Relaxed structures: ScSe

Films of ScSe with (001) faces were cut to different thicknesses. Each has the bulk's composition, and bare surfaces. The in-plane lattice was held at the bulk's, and all atoms relaxed.

The (001) surface of ScSe (Fm-3m), 5.4 Å film, relaxed in PBEsol (Quantum ESPRESSO):
4
Lattice="3.8133 0 0 0 3.8133 0 0 0 15.7007" pbc="T T F"
Se 1.907 1.907 6.208
Sc 0 0 6.809
Sc 1.907 1.907 8.892
Se 0 0 9.493

The (001) surface of ScSe (Fm-3m), 10.8 Å film, relaxed in PBEsol (Quantum ESPRESSO):
8
Lattice="3.8133 0 0 0 3.8133 0 0 0 21.102" pbc="T T F"
Se 1.907 1.907 6.167
Sc 0 0 6.714
Sc 1.907 1.907 8.896
Se 0 0 9.35
Se 1.907 1.907 11.752
Sc 0 0 12.207
Sc 1.907 1.907 14.388
Se 0 0 14.935

The (001) surface of ScSe (Fm-3m), 16.2 Å film, relaxed in PBEsol (Quantum ESPRESSO):
12
Lattice="3.8133 0 0 0 3.8133 0 0 0 26.5034" pbc="T T F"
Se 1.907 1.907 6.158
Sc 0 0 6.696
Sc 1.907 1.907 8.899
Se 0 0 9.309
Se 1.907 1.907 11.762
Sc 0 0 12.062
Sc 1.907 1.907 14.442
Se 0 0 14.741
Se 1.907 1.907 17.195
Sc 0 0 17.605
Sc 1.907 1.907 19.807
Se 0 0 20.346

The (001) surface of ScSe (Fm-3m), 21.6 Å film, relaxed in PBEsol (Quantum ESPRESSO):
16
Lattice="3.8133 0 0 0 3.8133 0 0 0 31.9048" pbc="T T F"
Se 1.907 1.907 6.248
Sc 0 0 6.737
Sc 1.907 1.907 9.024
Se 0 0 9.309
Se 1.907 1.907 11.868
Sc 0 0 11.962
Se 0 0 14.611
Sc 1.907 1.907 14.621
Sc 0 0 17.284
Se 1.907 1.907 17.294
Sc 1.907 1.907 19.942
Se 0 0 20.037
Se 1.907 1.907 22.596
Sc 0 0 22.881
Sc 1.907 1.907 25.167
Se 0 0 25.657
